Relaxed structures: NbV2Mo

Films of NbV2Mo with (110) faces were cut to different thicknesses. Each has the bulk's composition, and bare surfaces. The in-plane lattice was held at the bulk's, and all atoms relaxed.

NbV2Mo (P4/mmm), relaxed in r2SCAN+SOC:
{"group": "P4/mmm", "cell": {"a": 3.088, "c": 6.281}, "sites": [["Mo", "1b", 0, 0, 0.5], ["Nb", "1a", 0, 0, 0], ["V", "2h", 0.5, 0.5, 0.2623]]}

The (110) surface of NbV2Mo (P4/mmm), 4.3 Å film, relaxed in r2SCAN:
8
Lattice="6.2794 0 0 0 4.3678 0 0 0 15.1676" pbc="T T F"
Nb 0 2.184 6.48
Mo 3.14 2.184 6.595
V 1.638 0 6.651
V 4.641 0 6.651
V 1.638 2.184 8.517
V 4.641 2.184 8.517
Mo 3.14 0 8.573
Nb 0 0 8.687

The (110) surface of NbV2Mo (P4/mmm), 4.3 Å film, relaxed in PBEsol:
8
Lattice="6.2184 0 0 0 4.3353 0 0 0 15.1676" pbc="T T F"
Nb 0 2.168 6.489
Mo 3.109 2.168 6.597
V 1.615 0 6.65
V 4.603 0 6.65
V 1.615 2.168 8.517
V 4.603 2.168 8.517
Mo 3.109 0 8.571
Nb 0 0 8.678

The (110) surface of NbV2Mo (P4/mmm), 4.3 Å film, relaxed in r2SCAN+SOC:
8
Lattice="6.2809 0 0 0 4.3677 0 0 0 15.1676" pbc="T T F"
Nb 0 2.184 6.481
Mo 3.14 2.184 6.595
V 1.638 0 6.651
V 4.642 0 6.651
V 1.638 2.184 8.517
V 4.642 2.184 8.517
Mo 3.14 0 8.573
Nb 0 0 8.687

The (110) surface of NbV2Mo (P4/mmm), 6.5 Å film, relaxed in r2SCAN:
12
Lattice="6.2794 0 0 0 4.3678 0 0 0 17.3352" pbc="T T F"
Nb 0 2.184 6.402
Mo 3.14 2.184 6.542
V 1.642 0 6.585
V 4.637 0 6.585
Nb 0 0 8.668
Mo 3.14 0 8.668
V 1.61 2.184 8.668
V 4.67 2.184 8.668
V 1.642 0 10.75
V 4.637 0 10.75
Mo 3.14 2.184 10.793
Nb 0 2.184 10.934

The (110) surface of NbV2Mo (P4/mmm), 6.5 Å film, relaxed in PBEsol:
12
Lattice="6.2184 0 0 0 4.3353 0 0 0 17.3352" pbc="T T F"
Nb 0 2.168 6.419
V 1.618 0 6.598
V 4.6 0 6.598
Mo 3.109 2.168 6.556
Nb 0 0 8.668
Mo 3.109 0 8.668
V 1.588 2.168 8.668
V 4.63 2.168 8.668
V 1.618 0 10.737
V 4.6 0 10.737
Mo 3.109 2.168 10.779
Nb 0 2.168 10.916

The (110) surface of NbV2Mo (P4/mmm), 6.5 Å film, relaxed in r2SCAN+SOC:
12
Lattice="6.2809 0 0 0 4.3677 0 0 0 17.3352" pbc="T T F"
Nb 0 2.184 6.403
Mo 3.14 2.184 6.543
V 1.643 0 6.585
V 4.638 0 6.585
Nb 0 0 8.668
Mo 3.14 0 8.668
V 1.61 2.184 8.668
V 4.671 2.184 8.668
V 1.643 0 10.75
V 4.638 0 10.75
Mo 3.14 2.184 10.793
Nb 0 2.184 10.933

The (110) surface of NbV2Mo (P4/mmm), 8.7 Å film, relaxed in r2SCAN:
16
Lattice="6.2794 0 0 0 4.3678 0 0 0 19.5029" pbc="T T F"
Nb 0 2.184 6.462
V 1.675 0 6.617
V 4.604 0 6.617
Mo 3.14 2.184 6.568
Nb 0 0 8.632
V 1.614 2.184 8.634
V 4.665 2.184 8.634
Mo 3.14 0 8.664
Mo 3.14 2.184 10.839
V 1.614 0 10.869
V 4.665 0 10.869
Nb 0 2.184 10.871
Mo 3.14 0 12.935
V 1.675 2.184 12.886
V 4.604 2.184 12.886
Nb 0 0 13.041

The (110) surface of NbV2Mo (P4/mmm), 8.7 Å film, relaxed in PBEsol:
16
Lattice="6.2184 0 0 0 4.3353 0 0 0 19.5029" pbc="T T F"
Nb 0 2.168 6.474
V 1.645 0 6.629
V 4.573 0 6.629
Mo 3.109 2.168 6.587
Nb 0 0 8.639
V 1.591 2.168 8.644
V 4.627 2.168 8.644
Mo 3.109 0 8.672
Mo 3.109 2.168 10.831
V 1.591 0 10.859
V 4.627 0 10.859
Nb 0 2.168 10.864
Mo 3.109 0 12.916
V 1.645 2.168 12.873
V 4.573 2.168 12.873
Nb 0 0 13.028

The (110) surface of NbV2Mo (P4/mmm), 8.7 Å film, relaxed in r2SCAN+SOC:
16
Lattice="6.2809 0 0 0 4.3677 0 0 0 19.5029" pbc="T T F"
Nb 0 2.184 6.463
V 1.675 0 6.617
V 4.606 0 6.617
Mo 3.14 2.184 6.568
Nb 0 0 8.632
V 1.615 2.184 8.634
V 4.666 2.184 8.634
Mo 3.14 0 8.664
Mo 3.14 2.184 10.838
V 1.615 0 10.869
V 4.666 0 10.869
Nb 0 2.184 10.871
Mo 3.14 0 12.935
V 1.675 2.184 12.886
V 4.606 2.184 12.886
Nb 0 0 13.04
